Relaxed structures: SrMg5

One point defect at a time was put into SrMg5: Mg-on-Sr antisite; H interstitial. The perfect cell has 72 atoms. Its lattice was held, and the atoms relaxed.

SrMg5 (P6/mmm), relaxed in r2SCAN:
{"group": "P6/mmm", "cell": {"a": 6.191, "c": 5.036}, "sites": [["Mg", "2c", "1/3", "2/3", 0], ["Mg", "3g", 0, 0.5, 0.5], ["Sr", "1a", 0, 0, 0]]}

A neutral Mg-on-Sr antisite in SrMg5 (P6/mmm), 72-atom cell, relaxed in r2SCAN:
{"group": "P6mm", "cell": {"a": 12.382, "c": 15.107}, "sites": [["Mg", "1a", 0, 0, 0.922], ["Mg", "2b", "1/3", "2/3", 0.3325], ["Mg", "2b", "1/3", "2/3", 0.6689], ["Mg", "2b", "1/3", "2/3", 0.9997], ["Mg", "6d", 0, 0.2494, 0.8306], ["Mg", "6d", 0, 0.2506, 0.5005], ["Mg", "6d", 0, 0.2528, 0.1703], ["Mg", "6e", 0.1557, 0.3115, 0], ["Mg", "6e", 0.1674, 0.3347, 0.3347], ["Mg", "6e", 0.1678, 0.3356, 0.6664], ["Mg", "6e", 0.2492, 0.4984, 0.8366], ["Mg", "6e", 0.2494, 0.4989, 0.1641], ["Mg", "6e", 0.2505, 0.501, 0.5004], ["Sr", "1a", 0, 0, 0.3395], ["Sr", "1a", 0, 0, 0.6623], ["Sr", "3c", 0, 0.5, 0.3352], ["Sr", "3c", 0, 0.5, 0.6675], ["Sr", "3c", 0, 0.5, 0.9994]]}

A neutral Mg-on-Sr antisite in SrMg5 (P6/mmm), 72-atom cell, relaxed in PBEsol:
{"group": "P6mm", "cell": {"a": 12.277, "c": 15.068}, "sites": [["Mg", "1a", 0, 0, 0.9262], ["Mg", "2b", "1/3", "2/3", 0.3324], ["Mg", "2b", "1/3", "2/3", 0.6689], ["Mg", "2b", "1/3", "2/3", 0.9997], ["Mg", "6d", 0, 0.2503, 0.8307], ["Mg", "6d", 0, 0.2505, 0.5005], ["Mg", "6d", 0, 0.2527, 0.17], ["Mg", "6e", 0.1564, 0.3129, 0.9998], ["Mg", "6e", 0.1674, 0.3347, 0.3346], ["Mg", "6e", 0.1677, 0.3355, 0.6664], ["Mg", "6e", 0.2494, 0.4987, 0.8366], ["Mg", "6e", 0.2495, 0.4989, 0.164], ["Mg", "6e", 0.2504, 0.5009, 0.5004], ["Sr", "1a", 0, 0, 0.3388], ["Sr", "1a", 0, 0, 0.6635], ["Sr", "3c", 0, 0.5, 0.335], ["Sr", "3c", 0, 0.5, 0.6677], ["Sr", "3c", 0, 0.5, 0.9993]]}

A neutral H interstitial in SrMg5 (P6/mmm), 72-atom cell, relaxed in r2SCAN:
{"group": "Amm2", "cell": {"a": 15.107, "b": 12.382, "c": 21.446}, "sites": [["H", "2a", 0, 0, 0.9373], ["Mg", "2a", 0, 0, 0.2504], ["Mg", "2a", 0, 0, 0.7513], ["Mg", "2b", 0.5, 0, 0.1672], ["Mg", "2b", 0.5, 0, 0.333], ["Mg", "2b", 0.5, 0, 0.6665], ["Mg", "2b", 0.5, 0, 0.8349], ["Mg", "4c", 0.1663, 0, 0.1655], ["Mg", "4c", 0.1666, 0, 0.3348], ["Mg", "4c", 0.167, 0, 0.6682], ["Mg", "4c", 0.1688, 0, 0.8302], ["Mg", "4c", 0.3326, 0, 0.2502], ["Mg", "4c", 0.335, 0, 0.7502], ["Mg", "4d", 0, 0.1234, 0.8767], ["Mg", "4d", 0, 0.1249, 0.3758], ["Mg", "4d", 0, 0.1249, 0.125], ["Mg", "4d", 0, 0.1253, 0.6277], ["Mg", "4d", 0, 0.2413, 0.5016], ["Mg", "4e", 0.5, 0.2486, 0.9173], ["Mg", "4e", 0.5, 0.2498, 0.0837], ["Mg", "8f", 0.1664, 0.2487, 0.0838], ["Mg", "8f", 0.1669, 0.2471, 0.4175], ["Mg", "8f", 0.3327, 0.1251, 0.8755], ["Mg", "8f", 0.3332, 0.1253, 0.6254], ["Mg", "8f", 0.3333, 0.1247, 0.1253], ["Mg", "8f", 0.3334, 0.2497, 0.0006], ["Mg", "8f", 0.3341, 0.1249, 0.3755], ["Sr", "2b", 0.5, 0, 0.0009], ["Sr", "2b", 0.5, 0, 0.5], ["Sr", "4c", 0.1528, 0, 0.9971], ["Sr", "4c", 0.1684, 0, 0.5019], ["Sr", "4e", 0.5, 0.2498, 0.7504], ["Sr", "8f", 0.1663, 0.249, 0.2508]]}

A neutral H interstitial in SrMg5 (P6/mmm), 72-atom cell, relaxed in PBEsol:
{"group": "Amm2", "cell": {"a": 15.068, "b": 12.277, "c": 21.265}, "sites": [["H", "2a", 0, 0, 0.9392], ["Mg", "2a", 0, 0, 0.2503], ["Mg", "2a", 0, 0, 0.7513], ["Mg", "2b", 0.5, 0, 0.1673], ["Mg", "2b", 0.5, 0, 0.3331], ["Mg", "2b", 0.5, 0, 0.6665], ["Mg", "2b", 0.5, 0, 0.8348], ["Mg", "4c", 0.1663, 0, 0.1656], ["Mg", "4c", 0.1666, 0, 0.3347], ["Mg", "4c", 0.1669, 0, 0.6681], ["Mg", "4c", 0.1684, 0, 0.8308], ["Mg", "4c", 0.3326, 0, 0.2503], ["Mg", "4c", 0.3348, 0, 0.7503], ["Mg", "4d", 0, 0.1243, 0.8762], ["Mg", "4d", 0, 0.1249, 0.3755], ["Mg", "4d", 0, 0.1249, 0.1249], ["Mg", "4d", 0, 0.1253, 0.6275], ["Mg", "4d", 0, 0.242, 0.5013], ["Mg", "4e", 0.5, 0.2488, 0.9173], ["Mg", "4e", 0.5, 0.2499, 0.0837], ["Mg", "8f", 0.1664, 0.2488, 0.0839], ["Mg", "8f", 0.1668, 0.2475, 0.4174], ["Mg", "8f", 0.3328, 0.1251, 0.8755], ["Mg", "8f", 0.3332, 0.1253, 0.6255], ["Mg", "8f", 0.3334, 0.1248, 0.1253], ["Mg", "8f", 0.3334, 0.2498, 0.0006], ["Mg", "8f", 0.334, 0.1249, 0.3755], ["Sr", "2b", 0.5, 0, 0.0008], ["Sr", "2b", 0.5, 0, 0.5001], ["Sr", "4c", 0.1524, 0, 0.9972], ["Sr", "4c", 0.1681, 0, 0.5018], ["Sr", "4e", 0.5, 0.2498, 0.7504], ["Sr", "8f", 0.166, 0.2492, 0.2509]]}
